Al5Sn2 (C2/m)

This crystal was built from In5Sn2 (C2/m) by replacing In by Al.

Method
We optimised the atoms and lattice with plane-wave PBEsol in VASP, keeping the symmetry. For comparison we relaxed it with the machine-learned potential PET-OMAD-S.

Computing times, on virtual CPUs of a shared Intel Xeon server
Method | k-points | One run
PBEsol (VASP) | 8×8×5 | 1.8 min on 1 CPU
PET-OMAD-S | n/a | under 1 s on 1 CPU
One run is the wall time to compute the 7-atom cell from scratch, at fixed geometry with those k-points, plus any analysis of its bands, orbitals and charges, which differs between methods.

The cell's proportions changed by 27% as it relaxed. In a related crystal, the density of states at E_F still moved on a denser k-mesh. The density of states is a broadened average over interpolated bands, and can be 20% or more from the value at the Fermi level itself.

Structure
The crystal is monoclinic, C2/m (No. 12), with a = 10.212 Å, b = 3.985 Å, c = 7.162 Å, β = 108.4°. Its sites are Al 2a (0, 0, 0), 4i (0.1519, 0, 0.418), 4i (0.6994, 0, 0.166); Sn 4i (0.4208, 0, 0.268).

Properties
Property | PBEsol | PET-OMAD-S
Formation energy (eV/atom) | 0.122 | 0.121
Volume per atom (Å³) | 19.75 | 19.80
Bulk modulus (GPa) | n/a | 55
Density of states at E_F (states/eV per atom) | 0.46 | n/a

It has no band gap in PBEsol, and the states at the Fermi level are mainly Sn p, Al p and Al s. GAM in the program VASP has no result, as it relaxes the crystal to another structure.

Stability
At 0 K, PET-OMAD-S finds a vibration that is very soft or unstable. In PBEsol it is unstable against its elements.